Al4NPAs2 (Cm)

Al4NPAs2 was modelled from In4NPAs2 (Cm; itself made from InAs by substitution) by replacing In by Al.

How was it computed?
The DFT code relaxed the cell in PBE, with the DFT code's soft PAW datasets, plane waves to 420 eV, Gaussian smearing of 0.02 eV. A copy was also relaxed with the machine-learned potential PET-OMat-S and r2SCAN.

Computing times, on virtual CPUs of a shared Intel Xeon (Granite Rapids) server
Method | k-points | One run
PBE | 6×6×4 | 88 s on 1 CPU
r2SCAN | 6×6×4 | 54 s on 1 CPU
PET-OMat-S | n/a | under 1 s on 1 CPU
One run is the wall time to compute the 8-atom cell from scratch, at fixed geometry with those k-points, plus any analysis of its bands, orbitals and charges, which differs between methods.

The formation energy's elemental references include orthorhombic P.

Where are the atoms?
Monoclinic, Cm (No. 8), with a = 12.477 Å, b = 3.780 Å, c = 6.535 Å, β = 100.9°
N 2a (0.7502, 0, 0.256)
P 2a (0.4944, 0, 0.479)
As 2a (0.0066, 0, 0.023), 2a (0.2487, 0, 0.748)
Al 2a (0.4479, 0, 0.805), 2a (0.9071, 0, 0.312), 2a (0.2050, 0, 0.115), 2a (0.6902, 0, 0.512)

What is known of its stability?
At 0 K, PBE finds no imaginary vibration at the zone centre.

What does the calculation predict?
Property | PBE | PET-OMat-S | r2SCAN
Band gap (eV) | 0.00 | n/a | 0.49
Formation energy (eV/atom) | −0.546 | −0.567 | −0.690
Volume per atom (Å³) | 18.92 | 18.91 | 18.51
Bulk modulus (GPa) | 85 | 85 | n/a
Harmonic-mean electron mass (m_e) | n/a | n/a | 0.175
Highest TO phonon at Γ (cm⁻¹) | 615 | 619 | n/a

It has no band gap in PBE.